Relaxed structures: BaNiCu2

Films of BaNiCu2 with (11-20) faces were cut to different thicknesses. Each has the bulk's composition, and bare surfaces. Indices refer to the conventional cell of the ordered crystal (R-3m). The in-plane lattice was held at the bulk's, and all atoms relaxed.

The (11-20) surface of BaNiCu2 (R-3m), 4.2 Å film, relaxed in r2SCAN:
8
Lattice="7.2709 -0.0452 0 -2.4324 5.4298 0 0 0 15.0764" pbc="T T F"
Ba 2.419 2.692 6.354
Cu 4.764 0.676 6.502
Cu 0.074 4.709 6.502
Ni -1.216 2.715 6.694
Ni 3.635 -0.023 8.382
Cu 4.926 1.972 8.575
Cu -0.088 3.413 8.575
Ba 0 0 8.722

The (11-20) surface of BaNiCu2 (R-3m), 4.2 Å film, relaxed in PBEsol:
8
Lattice="7.1761 -0.0028 0 -2.3695 5.3519 0 0 0 15.0764" pbc="T T F"
Ba 2.403 2.675 6.417
Cu 4.706 0.683 6.499
Cu 0.1 4.666 6.499
Ni -1.185 2.676 6.684
Ni 3.588 -0.001 8.393
Cu 4.873 1.989 8.577
Cu -0.066 3.361 8.577
Ba 0 0 8.659

The (11-20) surface of BaNiCu2 (R-3m), 4.2 Å film, relaxed in r2SCAN+rVV10:
8
Lattice="7.2235 -0.0344 0 -2.4087 5.3926 0 0 0 15.0764" pbc="T T F"
Ba 2.407 2.679 6.347
Cu 4.74 0.669 6.507
Cu 0.075 4.69 6.507
Ni -1.204 2.696 6.688
Ni 3.612 -0.017 8.388
Cu 4.891 1.976 8.569
Cu -0.076 3.382 8.569
Ba 0 0 8.73

The (11-20) surface of BaNiCu2 (R-3m), 6.2 Å film, relaxed in r2SCAN:
12
Lattice="7.2709 -0.0452 0 -2.4324 5.4298 0 0 0 17.1528" pbc="T T F"
Ba 2.419 2.692 6.158
Cu 4.667 0.696 6.577
Ni -1.216 2.715 6.61
Cu 0.172 4.689 6.577
Ba 0 0 8.576
Ni 3.635 -0.023 8.576
Cu 4.918 2.056 8.576
Cu -0.079 3.329 8.576
Ni -1.216 2.715 10.542
Cu 4.667 0.696 10.576
Cu 0.172 4.689 10.576
Ba 2.419 2.692 10.995

The (11-20) surface of BaNiCu2 (R-3m), 6.2 Å film, relaxed in PBEsol:
12
Lattice="7.1761 -0.0028 0 -2.3695 5.3519 0 0 0 17.1528" pbc="T T F"
Ba 2.403 2.675 6.242
Cu 4.627 0.698 6.577
Ni -1.185 2.676 6.608
Cu 0.18 4.651 6.577
Ba 0 0 8.576
Ni 3.588 -0.001 8.576
Cu 4.862 2.067 8.576
Cu -0.055 3.282 8.576
Ni -1.185 2.676 10.544
Cu 4.627 0.698 10.576
Cu 0.18 4.651 10.576
Ba 2.403 2.675 10.911

The (11-20) surface of BaNiCu2 (R-3m), 6.2 Å film, relaxed in r2SCAN+rVV10:
12
Lattice="7.2235 -0.0344 0 -2.4087 5.3926 0 0 0 17.1528" pbc="T T F"
Ba 2.407 2.679 6.164
Cu 4.646 0.69 6.581
Ni -1.204 2.696 6.614
Cu 0.169 4.668 6.581
Ba 0 0 8.576
Ni 3.612 -0.017 8.576
Cu 4.882 2.056 8.576
Cu -0.067 3.302 8.576
Ni -1.204 2.696 10.539
Cu 4.646 0.69 10.572
Cu 0.169 4.668 10.572
Ba 2.407 2.679 10.988

The (11-20) surface of BaNiCu2 (R-3m), 8.3 Å film, relaxed in r2SCAN:
16
Lattice="7.2709 -0.0452 0 -2.4324 5.4298 0 0 0 19.2292" pbc="T T F"
Ba 2.419 2.692 6.071
Cu 4.646 0.722 6.577
Ni -1.216 2.715 6.639
Cu 0.193 4.663 6.577
Ba 0 0 8.404
Ni 3.635 -0.023 8.572
Cu 4.97 2.013 8.614
Cu -0.131 3.372 8.614
Cu 4.72 0.634 10.615
Cu 0.118 4.751 10.615
Ni -1.216 2.715 10.657
Ba 2.419 2.692 10.826
Ni 3.635 -0.023 12.59
Cu 5.045 1.925 12.652
Cu -0.206 3.46 12.652
Ba 0 0 13.158

The (11-20) surface of BaNiCu2 (R-3m), 8.3 Å film, relaxed in PBEsol:
16
Lattice="7.1761 -0.0028 0 -2.3695 5.3519 0 0 0 19.2292" pbc="T T F"
Ba 2.403 2.675 6.182
Cu 4.612 0.718 6.582
Ni -1.185 2.676 6.641
Cu 0.195 4.631 6.582
Ba 0 0 8.429
Ni 3.588 -0.001 8.575
Cu 4.907 2.027 8.616
Cu -0.101 3.322 8.616
Cu 4.672 0.644 10.614
Cu 0.134 4.705 10.614
Ni -1.185 2.676 10.654
Ba 2.403 2.675 10.8
Ni 3.588 -0.001 12.588
Cu 4.968 1.953 12.647
Cu -0.161 3.396 12.647
Ba 0 0 13.047

The (11-20) surface of BaNiCu2 (R-3m), 8.3 Å film, relaxed in r2SCAN+rVV10:
16
Lattice="7.2235 -0.0344 0 -2.4087 5.3926 0 0 0 19.2292" pbc="T T F"
Ba 2.407 2.679 6.085
Cu 4.625 0.715 6.585
Ni -1.204 2.696 6.644
Cu 0.189 4.643 6.585
Ba 0 0 8.418
Ni 3.612 -0.017 8.577
Cu 4.933 2.014 8.616
Cu -0.118 3.344 8.616
Cu 4.698 0.631 10.613
Cu 0.117 4.727 10.613
Ni -1.204 2.696 10.652
Ba 2.407 2.679 10.811
Ni 3.612 -0.017 12.585
Cu 5.005 1.93 12.645
Cu -0.191 3.429 12.645
Ba 0 0 13.144
